Relaxed structures from a DFT study of interstitial P in HfSiO4 (I41/amd)

They can include metastable forms and reference structures, such as a clean host or a free molecule. Learned potentials proposed many of the starting structures, and made any amorphous part.

A periodic cell (Hf16O64PSi16, charge +3), relaxed in HSE06:
97
Lattice="6.5812 -6.5812 5.9708 6.5812 6.5812 5.9708 -6.5812 -6.5812 5.9708" pbc="T T T"
O -1.185 -1.608 2.585
O 1.231 -2.012 2.756
Hf 3.265 1.663 3.718
Si -0.119 -1.664 3.778
O 3.36 -2.893 4.086
O 3.261 -0.465 4.104
O -0.152 -2.894 4.796
O 0.039 -0.435 4.774
Hf 0.015 -4.968 5.231
Si 3.281 -1.69 5.195
O 4.493 1.665 5.467
O -2.081 -4.956 5.603
O -4.512 -4.93 5.636
O 2.122 1.642 5.64
O 2.109 -4.98 5.69
O 4.537 -4.994 5.693
O 2.051 -1.731 6.252
O 4.486 -1.644 6.282
Hf 6.472 5.058 6.593
Si -3.275 -4.906 6.688
Hf -0.015 -1.654 6.721
Hf 6.557 -1.688 6.721
Si 3.386 1.641 6.72
Si 3.307 -4.965 6.77
O -0.004 -6.177 7.085
O 0.013 -3.74 7.082
O 6.563 -3.738 7.126
O 6.626 -6.158 7.151
O 6.511 0.455 7.157
O 6.67 2.845 7.289
O 3.323 -6.183 7.82
O -3.299 -6.121 7.773
O -3.289 -3.708 7.763
O 3.318 -3.743 7.821
O 3.176 0.392 7.784
P 5.537 1.493 7.765
O 3.175 2.857 7.813
Si 0.011 -4.955 8.135
Hf 3.251 -8.252 8.225
Hf -3.144 -8.081 8.2
Si 6.576 -4.929 8.226
Hf 3.255 -1.664 8.203
Si 7.946 2.968 8.302
O -1.184 -8.243 8.599
O 1.214 -8.226 8.622
O -1.243 -1.678 8.613
O 1.182 -1.673 8.61
O 5.337 -1.634 8.616
O 7.765 -1.65 8.592
O -1.203 -4.962 9.201
O 1.215 -4.959 9.227
O 5.375 -4.946 9.306
O 7.792 -4.937 9.287
O 5.411 1.53 9.298
O 7.923 1.837 9.391
Si 0.019 -8.251 9.697
Hf 3.32 -4.947 9.694
Si -0.031 -1.67 9.675
Si 6.562 -1.644 9.68
Hf 3.191 1.626 9.716
Hf 9.982 1.529 9.864
O 3.299 -9.453 10.124
O 3.307 -7.026 10.114
O 3.219 -2.879 10.148
O 9.813 -2.873 10.075
O 9.864 -0.477 10.14
O 3.238 -0.445 10.127
O -0.073 -0.429 10.744
O -0.004 -9.453 10.778
O -0.021 -7.037 10.765
O -0.01 -2.862 10.791
O 6.567 -2.856 10.765
O 6.607 -0.432 10.754
Hf 0.003 -4.99 10.987
Hf 0.018 -11.491 11.192
Si 3.28 -8.231 11.196
Hf 6.634 -4.924 11.21
Si 3.226 -1.654 11.207
Si 9.823 -1.709 11.187
O 2.021 -5.051 11.576
O 4.489 -4.9 11.648
O 11.051 -1.732 12.247
O 2.055 -8.207 12.261
O 4.487 -8.195 12.277
O 4.464 -1.658 12.277
O 8.639 -1.658 12.276
O 2.016 -1.606 12.315
Si 3.239 -5.044 12.629
Hf 6.596 -1.667 12.641
O 6.573 -6.159 13.094
O 6.587 -3.727 13.096
O 2.887 -3.689 13.631
O 3.296 -6.11 13.821
Hf 3.263 -8.24 14.16
Si 6.574 -4.944 14.161
O 5.349 -4.888 15.231
O 7.748 -4.957 15.284

A periodic cell (Hf16O64PSi16, charge +2, net moment 1 μB), relaxed in HSE06:
97
Lattice="6.5812 -6.5812 5.9708 6.5812 6.5812 5.9708 -6.5812 -6.5812 5.9708" pbc="T T T"
O -1.181 -1.677 2.54
O 1.202 -2.115 2.741
Si -0.118 -1.734 3.74
Hf 3.278 1.658 3.74
O 3.389 -2.886 4.099
O 3.249 -0.467 4.121
O 0.029 -0.485 4.732
O -0.192 -2.94 4.795
Si 3.287 -1.692 5.203
Hf -0.001 -5.002 5.28
O 2.089 1.628 5.626
O 4.5 1.695 5.599
O -2.098 -4.962 5.676
O 2.095 -4.964 5.7
O 4.527 -4.975 5.685
O -4.527 -4.94 5.654
O 2.05 -1.736 6.244
O 4.481 -1.65 6.304
Hf 6.509 5.045 6.495
Si -3.306 -4.925 6.731
Hf -0.029 -1.658 6.682
Hf 6.546 -1.635 6.736
Si 3.301 1.644 6.717
O 7.15 3.062 6.691
Si 3.302 -4.956 6.767
O -0.007 -6.165 7.135
O 6.614 -6.147 7.135
O -0.012 -3.729 7.123
O 6.561 -3.714 7.133
O 6.429 0.527 7.18
O 3.312 -6.178 7.814
O -3.304 -6.131 7.825
O -3.321 -3.713 7.79
O 3.314 -3.74 7.828
O 3.263 0.407 7.774
O 3.196 2.837 7.822
P 5.741 1.657 8.062
Hf 3.268 -8.254 8.212
Hf -3.188 -8.129 8.204
Si -0.011 -4.938 8.191
Si 6.577 -4.929 8.213
Hf 3.258 -1.666 8.209
Si 7.765 2.847 8.181
O -1.26 -1.567 8.536
O -1.196 -8.222 8.616
O 1.213 -8.208 8.645
O 5.336 -1.651 8.646
O 1.18 -1.61 8.557
O 7.757 -1.61 8.597
O -1.226 -4.957 9.258
O 5.371 -4.955 9.297
O 1.208 -4.931 9.262
O 7.792 -4.943 9.281
O 7.937 1.799 9.402
O 5.298 1.188 9.474
Si -0.054 -1.585 9.593
Si 0.006 -8.202 9.718
Hf 3.303 -4.968 9.699
Si 6.568 -1.654 9.703
Hf 3.19 1.598 9.754
Hf 9.962 1.558 9.837
O 3.291 -9.48 10.122
O 3.345 -7.061 10.083
O 9.818 -2.867 10.083
O 3.222 -0.47 10.11
O 9.85 -0.464 10.141
O 3.194 -2.894 10.175
O -0.131 -2.806 10.619
O -0.057 -0.377 10.697
O -0.011 -9.421 10.786
O -0.035 -6.998 10.803
O 6.579 -2.881 10.764
O 6.659 -0.48 10.822
Hf 0.023 -4.902 11.082
Hf 0.004 -11.459 11.194
Si 3.268 -8.25 11.182
Hf 6.601 -4.941 11.179
Si 3.246 -1.65 11.215
Si 9.825 -1.693 11.187
O 2.091 -5.196 11.541
O 4.509 -4.89 11.655
O 11.053 -1.701 12.238
O 2.046 -8.209 12.254
O 4.472 -8.219 12.256
O 4.486 -1.692 12.284
O 8.649 -1.684 12.293
O 2.077 -1.465 12.328
Si 3.256 -5.051 12.641
Hf 6.601 -1.67 12.678
O 6.579 -6.149 13.059
O 6.603 -3.725 13.092
O 2.872 -3.749 13.673
O 3.321 -6.138 13.815
Si 6.574 -4.945 14.148
Hf 3.253 -8.237 14.152
O 5.348 -4.875 15.213
O 7.751 -4.961 15.267

A periodic cell (Hf16O64PSi16, charge +1), relaxed in HSE06:
97
Lattice="6.5812 -6.5812 5.9708 6.5812 6.5812 5.9708 -6.5812 -6.5812 5.9708" pbc="T T T"
O -1.198 -1.678 2.544
O 1.176 -2.148 2.725
Si -0.119 -1.737 3.732
Hf 3.29 1.647 3.751
O 3.391 -2.89 4.113
O 3.217 -0.485 4.109
O 0.039 -0.486 4.727
O -0.196 -2.93 4.803
Si 3.28 -1.69 5.206
Hf 0.006 -5.001 5.252
O 4.513 1.668 5.515
O -2.091 -4.974 5.685
O 2.105 -4.965 5.722
O 4.536 -4.971 5.688
O -4.52 -4.948 5.661
O 2.151 1.636 5.656
O 2.048 -1.745 6.252
O 4.476 -1.629 6.302
Hf 6.508 5.027 6.499
O 7.184 3.071 6.63
Si -3.299 -4.94 6.739
Hf -0.03 -1.66 6.677
Hf 6.544 -1.584 6.736
Si 3.317 -4.951 6.775
Si 3.428 1.667 6.762
O 0.006 -6.167 7.125
O 6.619 -6.149 7.147
O -0.002 -3.725 7.117
O 6.57 -3.705 7.142
O 6.451 0.541 7.132
O 3.331 -6.173 7.822
O -3.306 -6.15 7.826
O -3.315 -3.718 7.787
O 3.337 -3.732 7.833
O 3.225 0.402 7.791
O 3.096 2.871 7.826
P 5.676 1.718 7.999
Hf 3.252 -8.259 8.215
Hf -3.227 -8.167 8.205
Si 0.005 -4.939 8.179
Si 6.586 -4.922 8.219
Hf 3.255 -1.65 8.214
Si 7.629 2.762 8.191
O -1.26 -1.548 8.524
O -1.217 -8.236 8.614
O 1.195 -8.201 8.638
O 1.176 -1.615 8.566
O 5.335 -1.644 8.643
O 7.757 -1.6 8.605
O -1.214 -4.966 9.23
O 5.387 -4.952 9.31
O 1.225 -4.926 9.251
O 7.801 -4.939 9.292
O 5.295 1.258 9.469
O 7.956 1.772 9.452
Si -0.065 -1.578 9.591
Si -0.011 -8.21 9.71
Hf 3.324 -4.969 9.712
Si 6.563 -1.653 9.701
Hf 3.206 1.598 9.753
Hf 9.957 1.565 9.833
O 3.28 -9.481 10.133
O 3.344 -7.065 10.083
O 9.813 -2.861 10.077
O 3.232 -0.473 10.119
O 9.866 -0.462 10.144
O 3.188 -2.894 10.179
O -0.176 -2.803 10.601
O -0.061 -0.379 10.706
O -0.018 -9.419 10.788
O -0.032 -7.002 10.783
O 6.585 -2.882 10.764
O 6.625 -0.482 10.82
Hf 0.038 -4.905 11.078
Hf 0.012 -11.455 11.203
Si 3.265 -8.249 11.185
Hf 6.656 -4.941 11.199
Si 3.243 -1.655 11.219
Si 9.821 -1.692 11.186
O 2.118 -5.211 11.528
O 4.528 -4.885 11.674
O 11.042 -1.716 12.244
O 2.045 -8.207 12.257
O 4.472 -8.22 12.253
O 4.476 -1.716 12.291
O 8.637 -1.654 12.282
O 2.073 -1.453 12.324
Si 3.261 -5.044 12.651
Hf 6.59 -1.668 12.678
O 6.601 -6.149 13.063
O 6.621 -3.724 13.096
O 2.836 -3.778 13.693
O 3.327 -6.152 13.81
Hf 3.25 -8.238 14.153
Si 6.589 -4.944 14.154
O 5.351 -4.872 15.203
O 7.748 -4.967 15.288

A periodic cell (Hf16O64PSi16, net moment 1 μB), relaxed in HSE06:
97
Lattice="6.5812 -6.5812 5.9708 6.5812 6.5812 5.9708 -6.5812 -6.5812 5.9708" pbc="T T T"
O 1.214 -1.714 2.649
O -1.209 -1.597 2.63
Si -0.03 -1.628 3.728
Hf 3.279 1.657 3.709
O 3.266 -0.418 4.117
O 3.569 -2.807 4.151
O -0.101 -2.827 4.832
O 0.031 -0.411 4.781
Si 3.354 -1.617 5.212
Hf 0.011 -5.003 5.268
O -4.484 -4.899 5.635
O -2.061 -4.926 5.641
O 4.443 1.573 5.558
O 2.046 1.676 5.624
O 4.559 -4.939 5.685
O 2.123 -4.833 5.686
O 2.109 -1.669 6.253
O 4.535 -1.556 6.322
Hf 6.564 4.985 6.643
Si -3.27 -4.904 6.713
Si 3.328 -4.891 6.748
Hf 0.019 -1.627 6.691
Hf 6.6 -1.597 6.72
Si 3.268 1.658 6.681
O 6.122 2.929 6.88
O 0.052 -6.127 7.132
O 6.62 -6.123 7.118
O 0.018 -3.7 7.127
O 6.599 -3.687 7.122
O 6.513 0.507 7.064
O -3.289 -6.122 7.781
O 3.291 -6.115 7.805
O -3.276 -3.687 7.78
O 3.354 -3.682 7.819
O 3.27 0.461 7.774
O 3.309 2.882 7.751
Si 6.285 1.783 8.013
Hf -3.202 -8.197 8.201
Hf 3.298 -8.196 8.192
Si 0.027 -4.905 8.198
Si 6.592 -4.906 8.191
Hf 3.314 -1.609 8.2
O 1.246 -8.231 8.612
O -1.155 -8.142 8.599
O -1.186 -1.609 8.585
O 1.24 -1.592 8.579
O 5.387 -1.598 8.618
O 7.807 -1.623 8.637
P 7.941 2.584 8.989
O -1.201 -4.92 9.254
O 1.233 -4.899 9.277
O 5.377 -4.926 9.257
O 7.8 -4.916 9.265
O 5.31 1.6 9.274
O 7.848 1.005 9.538
Si 0.041 -8.198 9.694
Hf 3.306 -4.907 9.71
Si 0.029 -1.591 9.652
Si 6.584 -1.628 9.707
Hf 3.279 1.67 9.703
Hf 10.018 1.614 9.772
O 3.309 -9.415 10.112
O 3.276 -6.99 10.106
O 9.888 -2.859 10.114
O 3.322 -2.826 10.123
O 9.99 -0.454 10.104
O 3.264 -0.404 10.114
O 0.042 -2.81 10.701
O 0.022 -9.407 10.772
O 0.043 -6.985 10.761
O 6.585 -2.867 10.755
O 0.03 -0.394 10.753
O 6.472 -0.488 10.858
Hf -0.028 -4.898 11.121
Hf 0.046 -11.474 11.193
Si 3.299 -8.196 11.187
Hf 6.576 -4.922 11.166
Si 3.291 -1.614 11.197
Si 9.887 -1.645 11.182
O 4.505 -4.985 11.554
O 2.066 -4.848 11.651
O 8.66 -1.616 12.24
O 2.089 -8.186 12.271
O 4.508 -8.176 12.266
O 2.076 -1.65 12.275
O 4.507 -1.56 12.268
O 11.08 -1.571 12.265
Si 3.332 -4.889 12.676
Hf 6.585 -1.649 12.681
O 6.598 -6.13 13.084
O 6.579 -3.71 13.089
O 3.596 -3.63 13.647
O 3.326 -6.088 13.773
Hf 3.309 -8.184 14.168
Si 6.616 -4.922 14.158
O 7.827 -4.895 15.233
O 5.445 -4.943 15.277

A periodic cell (Hf16O64PSi16, charge -1), relaxed in HSE06:
97
Lattice="6.5812 -6.5812 5.9708 6.5812 6.5812 5.9708 -6.5812 -6.5812 5.9708" pbc="T T T"
O -1.223 -1.62 2.646
O 1.161 -1.976 2.68
Si -0.019 -1.69 3.736
Hf 3.273 1.609 3.653
O 3.321 -2.907 4.192
O 3.302 -0.48 4.167
O 0.05 -0.425 4.753
O -0.085 -2.858 4.858
Hf -0.026 -4.929 5.239
Si 3.287 -1.673 5.245
O -4.485 -4.591 5.454
O -2.104 -4.93 5.573
O 2.076 -4.938 5.636
O 4.481 1.585 5.646
O 4.522 -4.983 5.66
O 2.035 1.597 5.664
O 2.063 -1.673 6.312
O 4.496 -1.656 6.326
Si -3.328 -4.877 6.649
Si 3.289 -4.948 6.712
Hf -0.017 -1.641 6.72
Hf 6.574 -1.636 6.717
Si 3.265 1.611 6.706
Hf 6.584 4.844 6.736
O -0.03 -3.715 7.143
O 6.531 -3.714 7.106
O 6.591 0.405 7.147
O 6.492 2.806 7.11
O 0.025 -6.132 7.152
O 6.685 -6.143 7.26
P -4.445 -6.272 7.7
O 3.267 -6.159 7.787
O -3.229 -3.666 7.754
O 3.279 -3.728 7.775
O 3.274 0.412 7.804
O 3.28 2.844 7.771
O -2.594 -6.07 7.901
Hf -3.261 -8.31 8.235
Hf 3.291 -8.228 8.2
Si -0.021 -4.915 8.231
Hf 3.277 -1.653 8.225
Si 6.569 1.62 8.215
Si 6.558 -4.823 8.276
O -1.182 -8.294 8.618
O 1.225 -8.227 8.633
O 1.194 -1.658 8.644
O 7.775 -1.657 8.647
O -1.221 -1.589 8.644
O 5.358 -1.623 8.632
O 5.302 -4.951 9.275
O 1.217 -4.925 9.28
O 5.362 1.631 9.282
O 7.783 1.646 9.287
O -1.162 -4.805 9.375
O 7.649 -4.536 9.441
Si 0.01 -8.226 9.698
Hf 3.26 -4.94 9.703
Si -0.014 -1.621 9.727
Si 6.556 -1.629 9.721
Hf 9.857 1.613 9.713
Hf 3.278 1.669 9.677
O 3.363 -9.389 10.061
O 3.265 -6.994 10.123
O 3.351 -2.865 10.07
O 9.878 -2.872 10.114
O 9.854 -0.447 10.134
O 3.205 -0.439 10.165
O -0.031 -9.43 10.773
O -0.015 -7.011 10.768
O -0.072 -2.842 10.79
O 6.457 -2.792 10.849
O 0.043 -0.42 10.831
O 6.575 -0.403 10.785
Hf 0.026 -11.482 11.157
Si 3.289 -8.217 11.184
Hf -0.034 -4.93 11.192
Hf 6.551 -4.9 11.21
Si 3.243 -1.698 11.198
Si 9.86 -1.674 11.197
O 2.048 -4.944 11.622
O 4.47 -4.949 11.617
O 2.008 -2.016 12.176
O 2.064 -8.237 12.251
O 4.497 -8.189 12.266
O 4.447 -1.65 12.29
O 8.639 -1.669 12.265
O 11.077 -1.648 12.273
Si 3.262 -4.965 12.692
Hf 6.547 -1.626 12.697
O 6.536 -6.159 13.092
O 6.549 -3.725 13.104
O 3.256 -6.18 13.767
O 3.311 -3.786 13.802
Hf 3.28 -8.243 14.192
Si 6.547 -4.948 14.163
O 7.769 -4.954 15.211
O 5.36 -4.957 15.27

A periodic cell (Hf16O64PSi16, charge -2, net moment 1 μB), relaxed in HSE06:
97
Lattice="6.5812 -6.5812 5.9708 6.5812 6.5812 5.9708 -6.5812 -6.5812 5.9708" pbc="T T T"
P 1.639 0.173 1.514
O -1.184 -1.607 2.649
O 1.208 -2.109 2.749
Si 0.012 -1.723 3.742
Hf 3.321 1.664 3.749
O 3.326 -2.848 4.157
O 3.234 -0.425 4.177
O 0.091 -0.462 4.773
O -0.124 -2.877 4.88
Si 3.286 -1.645 5.236
Hf -0.067 -4.943 5.26
O -4.484 -4.597 5.462
O -2.146 -4.987 5.636
O 4.42 -4.827 5.55
O 2.022 -4.925 5.66
O 2.078 1.628 5.703
O 4.501 1.614 5.653
O 2.076 -1.688 6.315
O 4.502 -1.623 6.31
Si -3.409 -4.984 6.724
Si 3.274 -4.924 6.691
Hf 6.587 -1.667 6.725
Hf -0.009 -1.65 6.714
Si 3.302 1.629 6.744
Hf 6.604 4.929 6.714
O 6.037 -6.027 6.99
O 6.509 2.814 7.109
O 0.008 -6.142 7.173
O -0.035 -3.723 7.161
O 6.625 -3.704 7.152
O 6.594 0.409 7.153
O 3.277 -6.144 7.764
O -3.341 -3.709 7.787
O 3.32 -3.725 7.778
O 3.304 0.414 7.816
O 3.309 2.857 7.799
O -2.741 -6.033 7.941
Hf -3.315 -8.235 8.228
Hf 3.318 -8.218 8.202
Si 6.692 -4.973 8.219
Si 0.009 -4.923 8.247
Hf 3.296 -1.652 8.222
Si 6.566 1.633 8.219
O -1.199 -8.243 8.629
O 1.23 -8.232 8.641
O 1.212 -1.687 8.622
O -1.214 -1.621 8.629
O 5.373 -1.617 8.629
O 7.796 -1.635 8.663
O 5.428 -4.988 9.302
O 1.262 -4.926 9.278
O 5.358 1.636 9.3
O 7.774 1.631 9.297
O -1.137 -4.825 9.388
O 7.765 -4.574 9.48
Si 0.005 -8.217 9.704
Hf 3.35 -4.946 9.679
Si 0.003 -1.644 9.703
Si 6.568 -1.633 9.724
Hf 3.267 1.669 9.729
Hf 9.843 1.66 9.692
O 3.382 -9.384 10.067
O 3.298 -6.995 10.116
O 3.408 -2.879 10.059
O 9.912 -2.842 10.127
O 9.863 -0.421 10.134
O 3.201 -0.465 10.163
O -0.04 -9.422 10.781
O 0.005 -7.001 10.775
O -0.036 -2.847 10.781
O 6.479 -2.799 10.845
O 0.058 -0.425 10.763
O 6.57 -0.411 10.794
Hf -0.039 -11.496 11.186
Si 3.3 -8.216 11.186
Hf 0.022 -4.922 11.216
Hf 6.599 -4.909 11.181
Si 3.277 -1.725 11.195
Si 9.865 -1.637 11.204
O 2.093 -4.95 11.611
O 4.508 -4.948 11.609
O 2.073 -8.218 12.248
O 2.08 -2.098 12.191
O 4.495 -8.199 12.28
O 8.639 -1.653 12.267
O 11.067 -1.659 12.28
O 4.472 -1.61 12.29
Si 3.3 -4.95 12.69
Hf 6.549 -1.635 12.709
O 6.563 -6.167 13.093
O 6.559 -3.724 13.108
O 3.272 -6.174 13.756
O 3.357 -3.769 13.798
Hf 3.282 -8.251 14.183
Si 6.565 -4.952 14.164
O 7.79 -4.95 15.203
O 5.366 -4.967 15.255

A periodic cell (Hf16O64PSi16, charge -3), relaxed in HSE06:
97
Lattice="6.5812 -6.5812 5.9708 6.5812 6.5812 5.9708 -6.5812 -6.5812 5.9708" pbc="T T T"
P 1.289 0.299 1.216
O -1.201 -1.619 2.631
O 1.189 -2.045 2.696
Si 0 -1.731 3.722
Hf 3.29 1.659 3.721
O 3.235 -2.784 4.066
O 3.171 -0.404 4.159
O 0.066 -0.491 4.772
O -0.08 -2.903 4.852
Si 3.262 -1.645 5.203
Hf 0.078 -4.975 5.286
O 4.478 -4.538 5.356
O -4.378 -4.562 5.466
O 4.511 1.606 5.644
O -2.065 -5.022 5.651
O 2.217 -5.032 5.69
O 2.094 1.631 5.684
O 2.078 -1.72 6.314
O 4.495 -1.621 6.258
Si -3.349 -5.035 6.737
Si 3.646 -5.036 6.717
Hf -0.005 -1.674 6.7
Hf 6.581 -1.671 6.703
Si 3.311 1.607 6.737
Hf 6.539 4.852 6.688
O 5.341 -5.687 7.043
O 0.033 -3.753 7.144
O 6.614 0.395 7.146
O 6.547 2.787 7.115
O 0.042 -6.175 7.184
O 6.597 -3.621 7.203
O 3.131 -6.188 7.84
O -3.335 -3.752 7.8
O 3.45 -3.778 7.786
O 3.318 0.377 7.789
O 3.318 2.83 7.797
O -2.739 -6.09 7.922
Hf -3.384 -8.159 8.178
Hf 3.278 -8.217 8.209
Si 6.517 -4.966 8.182
Si 0.017 -4.946 8.242
Hf 3.299 -1.703 8.198
Si 6.592 1.604 8.229
O -1.235 -8.284 8.626
O 1.2 -8.274 8.628
O -1.219 -1.696 8.584
O 1.205 -1.693 8.639
O 5.363 -1.601 8.63
O 7.799 -1.626 8.668
O 1.236 -4.914 9.308
O 5.388 1.612 9.298
O 7.795 1.619 9.316
O 5.393 -4.955 9.399
O -1.147 -4.835 9.364
O 7.745 -4.697 9.425
Si -0.022 -8.259 9.694
Hf 3.315 -4.969 9.686
Si -0.034 -1.668 9.688
Si 6.565 -1.641 9.717
Hf 3.313 1.654 9.735
Hf 9.885 1.691 9.687
O 3.4 -9.389 10.047
O 3.274 -7.012 10.149
O 3.367 -2.892 10.058
O 9.888 -2.854 10.117
O 3.209 -0.471 10.149
O 9.907 -0.438 10.119
O -0.01 -7.018 10.743
O -0.124 -0.462 10.749
O 0.02 -9.441 10.785
O -0.045 -2.876 10.772
O 6.494 -2.821 10.824
O 6.58 -0.432 10.8
Si 3.296 -8.248 11.189
Hf 0.016 -4.954 11.198
Hf 6.609 -4.933 11.175
Si 3.275 -1.725 11.175
Si 9.839 -1.646 11.19
Hf -0.015 -11.54 11.269
O 4.512 -4.964 11.637
O 2.086 -4.943 11.614
O 2.068 -2.013 12.192
O 8.616 -1.678 12.25
O 2.078 -8.242 12.259
O 4.501 -8.243 12.27
O 11.031 -1.692 12.284
O 4.469 -1.631 12.267
Si 3.297 -4.948 12.697
Hf 6.54 -1.668 12.707
O 6.622 -6.2 13.072
O 6.605 -3.753 13.099
O 3.254 -6.188 13.739
O 3.326 -3.741 13.771
Hf 3.274 -8.257 14.175
Si 6.609 -4.989 14.16
O 5.366 -5.022 15.164
O 7.82 -5.001 15.219

A periodic cell (Hf16O64PSi16, charge -4, net moment 1 μB), relaxed in HSE06:
97
Lattice="6.5812 -6.5812 5.9708 6.5812 6.5812 5.9708 -6.5812 -6.5812 5.9708" pbc="T T T"
P 1.381 0.296 1.317
O -1.227 -1.637 2.647
O 1.167 -2.055 2.697
Si -0.011 -1.723 3.722
Hf 3.262 1.626 3.665
O 3.232 -2.791 4.076
O 3.207 -0.411 4.194
O 0.058 -0.487 4.775
O -0.078 -2.892 4.857
Si 3.272 -1.662 5.213
Hf 0.077 -4.968 5.278
O -4.387 -4.565 5.437
O 4.483 -4.556 5.357
O -2.053 -5.005 5.619
O 4.508 1.598 5.65
O 2.218 -5.026 5.688
O 2.072 1.614 5.694
O 2.081 -1.726 6.319
O 4.498 -1.643 6.276
Si -3.335 -5.09 6.71
Si 3.649 -5.044 6.708
Hf -0.005 -1.669 6.703
Hf 6.584 -1.678 6.709
Si 3.302 1.598 6.725
Hf 6.552 4.901 6.715
O 5.383 -5.724 7.031
O 0.025 -3.747 7.142
O 6.613 0.398 7.149
O 6.543 2.798 7.109
O 0.062 -6.164 7.177
O 6.591 -3.641 7.209
O 3.149 -6.194 7.831
O -3.34 -3.772 7.771
O 3.459 -3.789 7.785
O 3.316 0.371 7.784
O 3.307 2.823 7.787
O -2.615 -6.075 7.927
Hf 3.276 -8.226 8.198
Hf -3.399 -8.095 8.188
Si 6.52 -5.001 8.195
Si 0.01 -4.939 8.241
Hf 3.301 -1.708 8.2
Si 6.59 1.616 8.219
O -1.216 -8.273 8.625
O 1.207 -8.27 8.634
O -1.215 -1.677 8.594
O 1.203 -1.686 8.638
O 5.364 -1.604 8.635
O 7.794 -1.634 8.667
O 1.238 -4.91 9.297
O 5.383 1.623 9.282
O 7.787 1.62 9.316
O 5.373 -4.952 9.4
O -1.135 -4.798 9.374
O 7.711 -4.647 9.452
Si -0.016 -8.247 9.7
Hf 3.307 -4.969 9.692
Si -0.028 -1.655 9.699
Si 6.565 -1.639 9.72
Hf 3.302 1.656 9.72
Hf 9.89 1.696 9.682
O 3.391 -9.388 10.043
O 3.357 -2.887 10.06
O 9.884 -2.864 10.103
O 3.214 -0.476 10.133
O 9.9 -0.446 10.118
O 3.273 -7.015 10.152
O -0.007 -7.008 10.749
O 0.02 -9.426 10.793
O -0.042 -2.859 10.776
O 6.477 -2.807 10.834
O -0.083 -0.444 10.76
O 6.583 -0.426 10.795
Si 3.294 -8.252 11.188
Hf -0.002 -4.931 11.197
Hf 6.596 -4.919 11.179
Si 3.267 -1.715 11.181
Si 9.84 -1.661 11.182
Hf 0.029 -11.532 11.296
O 2.077 -4.951 11.608
O 4.497 -4.963 11.643
O 2.055 -2.017 12.182
O 8.616 -1.689 12.244
O 2.079 -8.251 12.259
O 4.498 -8.253 12.269
O 11.031 -1.694 12.277
O 4.473 -1.634 12.257
Si 3.278 -4.955 12.703
Hf 6.531 -1.66 12.713
O 6.608 -6.198 13.068
O 6.596 -3.749 13.097
O 3.24 -6.207 13.732
O 3.29 -3.755 13.775
Hf 3.274 -8.28 14.177
Si 6.592 -4.986 14.154
O 5.342 -5.027 15.134
O 7.813 -4.998 15.196

A periodic cell (Hf16O64PSi16, charge -5), relaxed in HSE06:
97
Lattice="6.5812 -6.5812 5.9708 6.5812 6.5812 5.9708 -6.5812 -6.5812 5.9708" pbc="T T T"
P 1.37 0.315 1.403
O 1.178 -2.044 2.69
O -1.23 -1.648 2.66
Hf 3.216 1.611 3.595
Si 0.003 -1.713 3.718
O 3.207 -2.833 4.123
O 3.202 -0.41 4.182
O 0.053 -0.478 4.776
O -0.061 -2.885 4.855
Si 3.264 -1.665 5.196
Hf 0.086 -4.966 5.274
O -4.378 -4.647 5.43
O 4.492 -4.573 5.365
O -2.021 -5.016 5.604
O 2.218 -5.032 5.699
O 2.058 1.613 5.71
O 4.519 1.595 5.666
O 2.08 -1.701 6.324
O 4.495 -1.641 6.27
Si -3.309 -5.229 6.685
Si 3.646 -5.047 6.713
Hf 0 -1.666 6.701
Hf 6.573 -1.684 6.706
Si 3.303 1.602 6.716
Hf 6.575 4.899 6.725
O 5.375 -5.728 7.041
O 0.026 -3.742 7.141
O 6.548 2.793 7.11
O 0.077 -6.158 7.181
O 6.587 -3.656 7.205
O 6.617 0.388 7.152
O -3.344 -3.807 7.723
O 3.146 -6.192 7.84
O 3.455 -3.786 7.79
O 3.321 0.378 7.778
O 3.308 2.829 7.783
O -2.505 -6.037 7.975
Hf -3.412 -7.951 8.054
Hf 3.279 -8.221 8.196
Si 6.484 -5.002 8.228
Si 0.002 -4.931 8.245
Hf 3.3 -1.702 8.207
Si 6.598 1.611 8.216
O -1.218 -8.283 8.617
O 1.209 -8.273 8.639
O -1.219 -1.671 8.594
O 1.193 -1.683 8.639
O 5.372 -1.617 8.632
O 7.794 -1.642 8.659
O 1.237 -4.904 9.297
O 5.388 1.628 9.272
O 7.789 1.611 9.316
O 5.341 -4.916 9.42
O -1.122 -4.757 9.391
O 7.683 -4.608 9.472
Si -0.025 -8.255 9.696
Hf 3.291 -4.936 9.717
Si -0.035 -1.653 9.703
Si 6.572 -1.642 9.72
Hf 3.312 1.656 9.705
Hf 9.894 1.719 9.681
O 3.373 -9.391 10.049
O 9.878 -2.867 10.089
O 3.328 -2.845 10.079
O 3.228 -0.464 10.079
O 9.902 -0.449 10.118
O 3.274 -7.008 10.156
O -0.012 -7.015 10.746
O 0.024 -9.438 10.79
O -0.067 -2.85 10.781
O 6.497 -2.802 10.84
O -0.066 -0.438 10.765
O 6.59 -0.423 10.787
Si 3.291 -8.248 11.186
Hf -0.017 -4.926 11.196
Hf 6.592 -4.907 11.193
Si 9.846 -1.667 11.175
Si 3.243 -1.633 11.213
Hf 0.042 -11.543 11.313
O 2.071 -4.956 11.614
O 4.49 -4.961 11.654
O 2.004 -2.063 12.155
O 4.514 -1.708 12.226
O 8.625 -1.694 12.245
O 2.073 -8.26 12.253
O 4.499 -8.258 12.263
O 11.037 -1.694 12.275
Si 3.271 -4.955 12.717
Hf 6.533 -1.66 12.716
O 6.597 -6.198 13.076
O 6.599 -3.751 13.101
O 3.24 -6.223 13.728
O 3.289 -3.757 13.782
Hf 3.272 -8.315 14.166
Si 6.595 -4.985 14.159
O 5.355 -5.025 15.151
O 7.821 -4.993 15.188
